Relaxed structures: LaFe4P12

The amount of Mn in LaFe4P12 was varied, by putting it in place of one Fe atom in cells of 34 and 17 atoms. In each cell the atoms and the lattice relaxed.

LaFe4P12 (Im-3), relaxed in r2SCAN:
{"group": "Im-3", "cell": {"a": 7.804}, "sites": [["Fe", "8c", 0.25, 0.25, 0.25], ["La", "2a", 0, 0, 0], ["P", "24g", 0, 0.3537, 0.1515]]}

Mn substituting for Fe in LaFe4P12 (Im-3), 12.5% Mn, spin-polarized, relaxed in PBE:
{"group": "R-3", "cell": {"a": 11.116, "c": 13.581}, "sites": [["Fe", "3b", 0, 0, 0.5], ["Fe", "9d", 0, 0.5, 0.5], ["Fe", "9e", 0, 0.5, 0], ["La", "6c", 0, 0, 0.2513], ["Mn", "3a", 0, 0, 0], ["P", "18f", 0.0156, 0.8318, 0.5818], ["P", "18f", 0.018, 0.8271, 0.0849], ["P", "18f", 0.0473, 0.4479, 0.8502], ["P", "18f", 0.0492, 0.4486, 0.3499]]}

Mn substituting for Fe in LaFe4P12 (Im-3), 25% Mn, spin-polarized, relaxed in PBE:
{"group": "R-3", "cell": {"a": 11.152, "c": 6.799}, "sites": [["Fe", "9d", 0, 0.5, 0.5], ["La", "3a", 0, 0, 0], ["Mn", "3b", 0, 0, 0.5], ["P", "18f", 0.0172, 0.8281, 0.3312], ["P", "18f", 0.0487, 0.4486, 0.7998]]}

Mn substituting for Fe in LaFe4P12 (Im-3), 25% Mn, spin-polarized, relaxed in r2SCAN:
{"group": "R-3", "cell": {"a": 11.142, "c": 6.786}, "sites": [["Fe", "9d", 0, 0.5, 0.5], ["La", "3a", 0, 0, 0], ["Mn", "3b", 0, 0, 0.5], ["P", "18f", 0.018, 0.827, 0.3292], ["P", "18f", 0.0491, 0.4493, 0.8008]]}
